Relaxed structures: Nb2WVO8

Biaxial strain was applied to Nb2WVO8 in the (100) plane. Positive strain is tensile. Indices refer to the conventional cell of the ordered crystal (C2/m). The atoms and the rest of the lattice relaxed, so that the only stress is the imposed one.

Nb2WVO8 (C2/m), -0.8% biaxial strain in the (100) plane, spin-polarized, not the ground state, relaxed in PBE:
{"group": "C2/m", "cell": {"a": 9.806, "b": 5.809, "c": 4.802, "beta": 90.4}, "sites": [["Nb", "4e", 0.25, 0.25, 0], ["O", "4i", 0.1462, 0, 0.2209], ["O", "4i", 0.1462, 0.5, 0.2123], ["O", "8j", 0.0984, 0.2412, 0.7071], ["V", "2d", 0, 0.5, 0.5], ["W", "2c", 0, 0, 0.5]]}

Nb2WVO8 (C2/m), +0.8% biaxial strain in the (100) plane, spin-polarized, not the ground state, relaxed in PBE:
{"group": "C2/m", "cell": {"a": 9.621, "b": 5.903, "c": 4.88, "beta": 90.4}, "sites": [["Nb", "4e", 0.25, 0.25, 0], ["O", "4i", 0.1444, 0.5, 0.203], ["O", "4i", 0.1453, 0, 0.2141], ["O", "8j", 0.1005, 0.2391, 0.7003], ["V", "2d", 0, 0.5, 0.5], ["W", "2c", 0, 0, 0.5]]}

Nb2WVO8 (C2/m), +1.6% biaxial strain in the (100) plane, spin-polarized, not the ground state, relaxed in PBE:
{"group": "C2/m", "cell": {"a": 9.526, "b": 5.949, "c": 4.918, "beta": 90.39}, "sites": [["Nb", "4e", 0.25, 0.25, 0], ["O", "4i", 0.1437, 0.5, 0.1987], ["O", "4i", 0.1451, 0, 0.2113], ["O", "8j", 0.1013, 0.238, 0.6976], ["V", "2d", 0, 0.5, 0.5], ["W", "2c", 0, 0, 0.5]]}

Nb2WVO8 (C2/m), +1.6% biaxial strain in the (100) plane, other dimensions held, spin-polarized, not the ground state, relaxed in PBE:
{"group": "C2/m", "cell": {"a": 9.715, "b": 5.949, "c": 4.918, "beta": 90.41}, "sites": [["Nb", "4e", 0.25, 0.25, 0], ["O", "4i", 0.1456, 0.5, 0.2002], ["O", "4i", 0.1459, 0, 0.2142], ["O", "8j", 0.1, 0.2371, 0.7001], ["V", "2d", 0, 0.5, 0.5], ["W", "2c", 0, 0, 0.5]]}
